Relaxed structures: IrPt3

Films of IrPt3 with (110) faces were cut to different thicknesses. Each has the bulk's composition, and bare surfaces. Indices refer to the conventional cell of the ordered crystal (P4/mmm). On the cubic axes of the simpler crystal in which Ir and Pt aren't told apart, (110) is of the type {100}. The in-plane lattice was held at the bulk's, and all atoms relaxed.

IrPt3 (P4/mmm), relaxed in PBE (Quantum ESPRESSO):
{"group": "P4/mmm", "cell": {"a": 2.792, "c": 7.869}, "sites": [["Ir", "1b", 0, 0, 0.5], ["Pt", "1a", 0, 0, 0], ["Pt", "2h", 0.5, 0.5, 0.2584]]}

The (110) surface of IrPt3 (P4/mmm), 4.0 Å film, relaxed in PBE (Quantum ESPRESSO):
8
Lattice="7.8688 0 0 0 3.9482 0 0 0 14.9751" pbc="T T F"
Pt 1.99 0 6.521
Pt 5.879 0 6.521
Pt 0 1.974 6.53
Ir 3.934 1.974 6.673
Ir 3.934 0 8.302
Pt 0 0 8.445
Pt 1.99 1.974 8.454
Pt 5.879 1.974 8.454

The (110) surface of IrPt3 (P4/mmm), 5.9 Å film, relaxed in PBE (Quantum ESPRESSO):
12
Lattice="7.8688 0 0 0 3.9482 0 0 0 16.9503" pbc="T T F"
Pt 2.058 0 6.537
Pt 5.81 0 6.537
Pt 0 1.974 6.531
Ir 3.934 1.974 6.672
Pt 0 0 8.475
Ir 3.934 0 8.475
Pt 1.946 1.974 8.475
Pt 5.923 1.974 8.475
Ir 3.934 1.974 10.278
Pt 2.058 0 10.413
Pt 5.81 0 10.413
Pt 0 1.974 10.419

The (110) surface of IrPt3 (P4/mmm), 7.9 Å film, relaxed in PBE (Quantum ESPRESSO):
16
Lattice="7.8688 0 0 0 3.9482 0 0 0 18.9254" pbc="T T F"
Pt 2.051 0 6.531
Pt 5.817 0 6.531
Pt 0 1.974 6.569
Ir 3.934 1.974 6.643
Pt 0 0 8.479
Ir 3.934 0 8.485
Pt 2.008 1.974 8.481
Pt 5.861 1.974 8.481
Pt 2.008 0 10.444
Pt 5.861 0 10.444
Pt 0 1.974 10.446
Ir 3.934 1.974 10.44
Ir 3.934 0 12.283
Pt 0 0 12.357
Pt 2.051 1.974 12.395
Pt 5.817 1.974 12.395
